Relaxed structures: CuAlO2

Films of CuAlO2 with (10-10) faces were cut to different thicknesses. Each has the bulk's composition, and bare surfaces. The in-plane lattice was held at the bulk's, and all atoms relaxed.

CuAlO2 (P63/mmc), relaxed in r2SCAN+D3(BJ):
{"group": "P6_3/mmc", "cell": {"a": 2.831, "c": 11.272}, "sites": [["Al", "2a", 0, 0, 0], ["Cu", "2c", "1/3", "2/3", 0.25], ["O", "4f", "1/3", "2/3", 0.0854]]}

The (10-10) surface of CuAlO2 (P63/mmc), 4.9 Å film, relaxed in HSE06:
16
Lattice="2.8548 0 0 0 11.2873 0 0 0 17.1132" pbc="T T F"
Cu 0 2.822 6.444
O 0 0.984 6.547
O 0 4.66 6.547
Al 1.427 0.267 7.378
Al 1.427 5.377 7.378
O 0 6.59 7.992
Cu 0 8.465 8.025
O 0 10.341 7.992
O 1.427 0.946 9.121
Cu 1.427 2.822 9.088
O 1.427 4.697 9.121
Al 0 5.911 9.735
Al 0 11.02 9.735
O 1.427 6.628 10.566
O 1.427 10.303 10.566
Cu 1.427 8.465 10.669

The (10-10) surface of CuAlO2 (P63/mmc), 4.9 Å film, relaxed in PBEsol:
16
Lattice="2.8497 0 0 0 11.2675 0 0 0 17.1132" pbc="T T F"
O 0 0.987 6.537
O 0 4.647 6.537
Cu 0 2.817 6.571
Al 1.425 0.259 7.374
Al 1.425 5.375 7.374
O 0 6.585 7.988
O 0 10.316 7.988
Cu 0 8.451 8.148
Cu 1.425 2.817 8.965
O 1.425 0.951 9.125
O 1.425 4.683 9.125
Al 0 5.893 9.739
Al 0 11.009 9.739
Cu 1.425 8.451 10.542
O 1.425 6.62 10.577
O 1.425 10.281 10.577

The (10-10) surface of CuAlO2 (P63/mmc), 4.9 Å film, relaxed in r2SCAN:
16
Lattice="2.8449 0 0 0 11.2954 0 0 0 17.1132" pbc="T T F"
O 0 0.986 6.55
Cu 0 2.824 6.54
O 0 4.661 6.55
Al 1.422 0.254 7.375
Al 1.422 5.394 7.375
O 0 6.597 7.995
O 0 10.346 7.995
Cu 0 8.472 8.111
Cu 1.422 2.824 9.002
O 1.422 0.949 9.118
O 1.422 4.699 9.118
Al 0 5.902 9.738
Al 0 11.041 9.738
O 1.422 6.634 10.564
Cu 1.422 8.472 10.573
O 1.422 10.309 10.564

The (10-10) surface of CuAlO2 (P63/mmc), 4.9 Å film, relaxed in r2SCAN+D3(BJ):
16
Lattice="2.8314 0 0 0 11.2712 0 0 0 17.1132" pbc="T T F"
O 0 0.982 6.545
Cu 0 2.818 6.54
O 0 4.654 6.545
Al 1.416 0.25 7.374
Al 1.416 5.386 7.374
O 0 6.583 7.996
O 0 10.324 7.996
Cu 0 8.453 8.114
Cu 1.416 2.818 8.999
O 1.416 0.948 9.117
O 1.416 4.688 9.117
Al 0 5.885 9.739
Al 0 11.021 9.739
O 1.416 6.618 10.568
Cu 1.416 8.453 10.573
O 1.416 10.289 10.568

The (10-10) surface of CuAlO2 (P63/mmc), 7.4 Å film, relaxed in HSE06:
24
Lattice="2.8548 0 0 0 11.2873 0 0 0 19.5811" pbc="T T F"
Cu 0 2.822 6.419
O 0 0.962 6.52
O 0 4.681 6.52
Al 1.427 0.219 7.347
Al 1.427 5.425 7.347
O 0 6.579 8.046
O 0 10.352 8.046
Cu 0 8.465 8.087
O 1.427 0.976 9.037
Cu 1.427 2.822 9.036
O 1.427 4.667 9.037
Al 0 0 9.791
Al 0 5.644 9.791
O 1.427 6.62 10.544
Cu 1.427 8.465 10.545
O 1.427 10.311 10.544
O 0 0.936 11.535
Cu 0 2.822 11.494
O 0 4.708 11.535
Al 1.427 5.862 12.235
Al 1.427 11.069 12.235
O 0 6.606 13.061
O 0 10.325 13.061
Cu 0 8.465 13.162

The (10-10) surface of CuAlO2 (P63/mmc), 7.4 Å film, relaxed in PBEsol:
24
Lattice="2.8497 0 0 0 11.2675 0 0 0 19.5811" pbc="T T F"
O 0 0.969 6.518
Cu 0 2.817 6.542
O 0 4.665 6.518
Al 1.425 0.212 7.344
Al 1.425 5.421 7.344
O 0 6.578 8.048
O 0 10.323 8.048
Cu 0 8.451 8.184
O 1.425 0.978 9.038
Cu 1.425 2.817 9.027
O 1.425 4.656 9.038
Al 0 0 9.791
Al 0 5.634 9.791
O 1.425 6.611 10.543
O 1.425 10.29 10.543
Cu 1.425 8.451 10.554
Cu 0 2.817 11.397
O 0 0.945 11.533
O 0 4.689 11.533
Al 1.425 5.846 12.237
Al 1.425 11.055 12.237
Cu 0 8.451 13.04
O 0 6.602 13.063
O 0 10.299 13.063

The (10-10) surface of CuAlO2 (P63/mmc), 7.4 Å film, relaxed in r2SCAN:
24
Lattice="2.8449 0 0 0 11.2954 0 0 0 19.5811" pbc="T T F"
O 0 0.967 6.529
Cu 0 2.824 6.512
O 0 4.681 6.529
Al 1.422 0.211 7.348
Al 1.422 5.437 7.348
O 0 6.589 8.052
O 0 10.354 8.052
Cu 0 8.472 8.164
O 1.422 0.976 9.037
Cu 1.422 2.824 9.036
O 1.422 4.672 9.037
Al 0 0 9.791
Al 0 5.648 9.791
O 1.422 6.623 10.544
Cu 1.422 8.472 10.545
O 1.422 10.32 10.544
Cu 0 2.824 11.417
O 0 0.942 11.529
O 0 4.706 11.529
Al 1.422 5.859 12.233
Al 1.422 11.085 12.233
O 0 6.614 13.052
Cu 0 8.472 13.069
O 0 10.329 13.052

The (10-10) surface of CuAlO2 (P63/mmc), 7.4 Å film, relaxed in r2SCAN+D3(BJ):
24
Lattice="2.8314 0 0 0 11.2712 0 0 0 19.5811" pbc="T T F"
O 0 0.963 6.53
Cu 0 2.818 6.522
O 0 4.673 6.53
Al 1.416 0.207 7.351
Al 1.416 5.429 7.351
O 0 6.577 8.055
O 0 10.33 8.055
Cu 0 8.453 8.174
O 1.416 0.974 9.037
Cu 1.416 2.818 9.038
O 1.416 4.662 9.037
Al 0 0 9.791
Al 0 5.636 9.791
O 1.416 6.61 10.544
Cu 1.416 8.453 10.543
O 1.416 10.297 10.544
Cu 0 2.818 11.408
O 0 0.941 11.526
O 0 4.694 11.526
Al 1.416 5.842 12.23
Al 1.416 11.064 12.23
O 0 6.598 13.051
Cu 0 8.453 13.059
O 0 10.308 13.051

The (10-10) surface of CuAlO2 (P63/mmc), 9.9 Å film, relaxed in HSE06:
32
Lattice="2.8548 0 0 0 11.2873 0 0 0 22.0489" pbc="T T F"
Cu 0 2.822 6.418
O 0 0.959 6.514
O 0 4.685 6.514
Al 1.427 0.221 7.344
Al 1.427 5.423 7.344
O 0 6.588 8.046
O 0 10.343 8.046
Cu 0 8.465 8.088
O 1.427 0.967 9.026
Cu 1.427 2.822 9.011
O 1.427 4.677 9.026
Al 0 5.676 9.784
Al 0 11.255 9.784
O 1.427 6.607 10.598
Cu 1.427 8.465 10.593
O 1.427 10.324 10.598
O 0 0.963 11.451
Cu 0 2.822 11.456
O 0 4.68 11.451
Al 1.427 0.032 12.265
Al 1.427 5.611 12.265
O 0 6.61 13.023
Cu 0 8.465 13.038
O 0 10.321 13.023
O 1.427 0.944 14.003
Cu 1.427 2.822 13.961
O 1.427 4.699 14.003
Al 0 5.864 14.705
Al 0 11.067 14.705
O 1.427 6.602 15.535
O 1.427 10.329 15.535
Cu 1.427 8.465 15.631

The (10-10) surface of CuAlO2 (P63/mmc), 9.9 Å film, relaxed in PBEsol:
32
Lattice="2.8497 0 0 0 11.2675 0 0 0 22.0489" pbc="T T F"
O 0 0.966 6.514
Cu 0 2.817 6.542
O 0 4.668 6.514
Al 1.425 0.218 7.344
Al 1.425 5.416 7.344
O 0 6.586 8.05
O 0 10.315 8.05
Cu 0 8.451 8.19
O 1.425 0.969 9.032
Cu 1.425 2.817 9.018
O 1.425 4.665 9.032
Al 0 5.669 9.785
Al 0 11.232 9.785
O 1.425 6.602 10.603
Cu 1.425 8.451 10.605
O 1.425 10.299 10.603
O 0 0.968 11.446
Cu 0 2.817 11.444
O 0 4.666 11.446
Al 1.425 0.035 12.264
Al 1.425 5.599 12.264
O 0 6.602 13.017
Cu 0 8.451 13.031
O 0 10.299 13.017
Cu 1.425 2.817 13.859
O 1.425 0.952 13.999
O 1.425 4.681 13.999
Al 0 5.852 14.705
Al 0 11.05 14.705
O 1.425 6.599 15.535
Cu 1.425 8.451 15.507
O 1.425 10.302 15.535

The (10-10) surface of CuAlO2 (P63/mmc), 9.9 Å film, relaxed in r2SCAN:
32
Lattice="2.8449 0 0 0 11.2954 0 0 0 22.0489" pbc="T T F"
O 0 0.963 6.527
Cu 0 2.824 6.514
O 0 4.685 6.527
Al 1.422 0.214 7.35
Al 1.422 5.434 7.35
O 0 6.598 8.057
O 0 10.345 8.057
Cu 0 8.472 8.169
O 1.422 0.967 9.031
Cu 1.422 2.824 9.024
O 1.422 4.681 9.031
Al 0 5.679 9.788
Al 0 11.264 9.788
O 1.422 6.613 10.601
Cu 1.422 8.472 10.604
O 1.422 10.33 10.601
O 0 0.965 11.448
Cu 0 2.824 11.445
O 0 4.682 11.448
Al 1.422 0.031 12.261
Al 1.422 5.617 12.261
O 0 6.614 13.018
Cu 0 8.472 13.025
O 0 10.329 13.018
Cu 1.422 2.824 13.88
O 1.422 0.95 13.992
O 1.422 4.698 13.992
Al 0 5.862 14.699
Al 0 11.081 14.699
O 1.422 6.611 15.522
Cu 1.422 8.472 15.535
O 1.422 10.332 15.522

The (10-10) surface of CuAlO2 (P63/mmc), 9.9 Å film, relaxed in r2SCAN+D3(BJ):
32
Lattice="2.8314 0 0 0 11.2712 0 0 0 22.0489" pbc="T T F"
O 0 0.959 6.533
Cu 0 2.818 6.53
O 0 4.676 6.533
Al 1.416 0.211 7.358
Al 1.416 5.425 7.358
O 0 6.585 8.065
O 0 10.322 8.065
Cu 0 8.453 8.186
O 1.416 0.965 9.037
Cu 1.416 2.818 9.036
O 1.416 4.67 9.037
Al 0 5.667 9.792
Al 0 11.24 9.792
O 1.416 6.6 10.603
Cu 1.416 8.453 10.609
O 1.416 10.306 10.603
O 0 0.965 11.445
Cu 0 2.818 11.44
O 0 4.671 11.445
Al 1.416 0.031 12.257
Al 1.416 5.605 12.257
O 0 6.601 13.012
Cu 0 8.453 13.012
O 0 10.306 13.012
Cu 1.416 2.818 13.863
O 1.416 0.949 13.984
O 1.416 4.686 13.984
Al 0 5.846 14.691
Al 0 11.061 14.691
O 1.416 6.595 15.516
Cu 1.416 8.453 15.519
O 1.416 10.312 15.516

The (10-10) surface of CuAlO2 (P63/mmc), 12.3 Å film, relaxed in HSE06:
40
Lattice="2.8548 0 0 0 11.2873 0 0 0 24.5168" pbc="T T F"
Cu 0 2.822 6.415
O 0 0.958 6.511
O 0 4.686 6.511
Al 1.427 0.219 7.341
Al 1.427 5.424 7.341
O 0 6.588 8.044
O 0 10.342 8.044
Cu 0 8.465 8.083
O 1.427 0.965 9.021
Cu 1.427 2.822 9.009
O 1.427 4.678 9.021
Al 0 5.672 9.783
Al 0 11.259 9.783
O 1.427 6.615 10.597
Cu 1.427 8.465 10.592
O 1.427 10.316 10.597
O 0 0.952 11.438
Cu 0 2.822 11.434
O 0 4.691 11.438
Al 1.427 0 12.258
Al 1.427 5.644 12.258
O 0 6.596 13.078
Cu 0 8.465 13.083
O 0 10.335 13.078
O 1.427 0.972 13.92
Cu 1.427 2.822 13.925
O 1.427 4.672 13.92
Al 0 0.028 14.734
Al 0 5.615 14.734
O 1.427 6.609 15.495
Cu 1.427 8.465 15.508
O 1.427 10.322 15.495
Cu 0 2.822 16.433
O 0 0.945 16.473
O 0 4.699 16.473
Al 1.427 5.863 17.176
Al 1.427 11.068 17.176
O 0 6.602 18.006
O 0 10.329 18.006
Cu 0 8.465 18.102

The (10-10) surface of CuAlO2 (P63/mmc), 12.3 Å film, relaxed in PBEsol:
40
Lattice="2.8497 0 0 0 11.2675 0 0 0 24.5168" pbc="T T F"
O 0 0.965 6.513
Cu 0 2.817 6.541
O 0 4.669 6.513
Al 1.425 0.217 7.343
Al 1.425 5.417 7.343
O 0 6.587 8.051
O 0 10.315 8.051
Cu 0 8.451 8.187
O 1.425 0.967 9.03
Cu 1.425 2.817 9.02
O 1.425 4.666 9.03
Al 0 5.663 9.787
Al 0 11.238 9.787
O 1.425 6.61 10.603
Cu 1.425 8.451 10.603
O 1.425 10.291 10.603
O 0 0.958 11.439
Cu 0 2.817 11.43
O 0 4.676 11.439
Al 1.425 0 12.258
Al 1.425 5.634 12.258
O 0 6.592 13.077
Cu 0 8.451 13.086
O 0 10.31 13.077
O 1.425 0.976 13.914
Cu 1.425 2.817 13.913
O 1.425 4.658 13.914
Al 0 0.029 14.73
Al 0 5.604 14.73
O 1.425 6.601 15.487
Cu 1.425 8.451 15.497
O 1.425 10.3 15.487
Cu 0 2.817 16.33
O 0 0.953 16.466
O 0 4.681 16.466
Al 1.425 5.851 17.173
Al 1.425 11.051 17.173
O 0 6.599 18.003
Cu 0 8.451 17.976
O 0 10.302 18.003

The (10-10) surface of CuAlO2 (P63/mmc), 12.3 Å film, relaxed in r2SCAN:
40
Lattice="2.8449 0 0 0 11.2954 0 0 0 24.5168" pbc="T T F"
O 0 0.963 6.529
Cu 0 2.824 6.516
O 0 4.685 6.529
Al 1.422 0.213 7.351
Al 1.422 5.435 7.351
O 0 6.598 8.059
O 0 10.345 8.059
Cu 0 8.472 8.168
O 1.422 0.965 9.032
Cu 1.422 2.824 9.028
O 1.422 4.683 9.032
Al 0 5.675 9.791
Al 0 11.268 9.791
O 1.422 6.621 10.604
Cu 1.422 8.472 10.605
O 1.422 10.322 10.604
O 0 0.955 11.441
Cu 0 2.824 11.433
O 0 4.693 11.441
Al 1.422 0 12.258
Al 1.422 5.648 12.258
O 0 6.603 13.076
Cu 0 8.472 13.084
O 0 10.34 13.076
O 1.422 0.974 13.913
Cu 1.422 2.824 13.912
O 1.422 4.674 13.913
Al 0 0.027 14.725
Al 0 5.621 14.725
O 1.422 6.613 15.485
Cu 1.422 8.472 15.489
O 1.422 10.33 15.485
Cu 0 2.824 16.349
O 0 0.951 16.457
O 0 4.697 16.457
Al 1.422 5.861 17.165
Al 1.422 11.082 17.165
O 0 6.61 17.988
Cu 0 8.472 18.001
O 0 10.333 17.988

The (10-10) surface of CuAlO2 (P63/mmc), 12.3 Å film, relaxed in r2SCAN+D3(BJ):
40
Lattice="2.8314 0 0 0 11.2712 0 0 0 24.5168" pbc="T T F"
O 0 0.959 6.54
Cu 0 2.818 6.538
O 0 4.677 6.54
Al 1.416 0.21 7.365
Al 1.416 5.426 7.365
O 0 6.585 8.073
O 0 10.321 8.073
Cu 0 8.453 8.191
O 1.416 0.964 9.042
Cu 1.416 2.818 9.047
O 1.416 4.672 9.042
Al 0 5.662 9.8
Al 0 11.244 9.8
O 1.416 6.609 10.611
Cu 1.416 8.453 10.618
O 1.416 10.298 10.611
O 0 0.955 11.444
Cu 0 2.818 11.438
O 0 4.681 11.444
Al 1.416 0 12.258
Al 1.416 5.636 12.258
O 0 6.59 13.073
Cu 0 8.453 13.079
O 0 10.317 13.073
O 1.416 0.973 13.905
Cu 1.416 2.818 13.898
O 1.416 4.663 13.905
Al 0 0.027 14.717
Al 0 5.609 14.717
O 1.416 6.6 15.475
Cu 1.416 8.453 15.47
O 1.416 10.307 15.475
Cu 0 2.818 16.326
O 0 0.95 16.444
O 0 4.686 16.444
Al 1.416 5.845 17.152
Al 1.416 11.062 17.152
O 0 6.595 17.977
Cu 0 8.453 17.979
O 0 10.312 17.977
